Relaxed structures: Ba2LaTaO6

Biaxial strain was applied to Ba2LaTaO6 in the (001) plane. Positive strain is tensile. Indices refer to the conventional cell of the ordered crystal (C2/m). The atoms and the rest of the lattice relaxed, so that the only stress is the imposed one.

Ba2LaTaO6 (C2/m), -2% biaxial strain in the (001) plane, relaxed in PBEsol (VASP):
{"group": "C2/m", "cell": {"a": 10.276, "b": 5.941, "c": 6.187, "beta": 123.92}, "sites": [["Ba", "4i", 0.2438, 0, 0.7358], ["La", "2a", 0, 0, 0], ["O", "4i", 0.2259, 0.5, 0.7976], ["O", "8j", 0.0435, 0.264, 0.3189], ["Ta", "2d", 0, 0.5, 0.5]]}

Ba2LaTaO6 (C2/m), -1% biaxial strain in the (001) plane, relaxed in PBEsol (VASP):
{"group": "C2/m", "cell": {"a": 10.381, "b": 6.002, "c": 6.167, "beta": 124.52}, "sites": [["Ba", "4i", 0.2456, 0, 0.7379], ["La", "2a", 0, 0, 0], ["O", "4i", 0.2266, 0.5, 0.7981], ["O", "8j", 0.0416, 0.2659, 0.3165], ["Ta", "2d", 0, 0.5, 0.5]]}

Ba2LaTaO6 (C2/m), +1% biaxial strain in the (001) plane, relaxed in PBEsol (VASP):
{"group": "C2/m", "cell": {"a": 10.533, "b": 6.123, "c": 6.131, "beta": 125.26}, "sites": [["Ba", "4i", 0.2498, 0, 0.7564], ["La", "2a", 0, 0, 0], ["O", "4i", 0.2279, 0.5, 0.657], ["O", "8j", 0.0374, 0.2696, 0.7641], ["Ta", "2d", 0, 0.5, 0.5]]}

Ba2LaTaO6 (C2/m), +2% biaxial strain in the (001) plane, relaxed in PBEsol (VASP):
{"group": "C2/m", "cell": {"a": 10.45, "b": 6.184, "c": 6.114, "beta": 124.39}, "sites": [["Ba", "4i", 0.2479, 0.5, 0.2421], ["La", "2a", 0, 0, 0], ["O", "4i", 0.2284, 0.5, 0.6581], ["O", "8j", 0.0352, 0.2714, 0.7628], ["Ta", "2d", 0, 0.5, 0.5]]}

Ba2LaTaO6 (C2/m), +2% biaxial strain in the (001) plane, other dimensions held, relaxed in PBEsol (VASP):
{"group": "C2/m", "cell": {"a": 10.643, "b": 6.184, "c": 6.189, "beta": 125.26}, "sites": [["Ba", "4i", 0.2495, 0, 0.7559], ["La", "2a", 0, 0, 0], ["O", "4i", 0.2273, 0.5, 0.6597], ["O", "8j", 0.0356, 0.2702, 0.7618], ["Ta", "2d", 0, 0.5, 0.5]]}
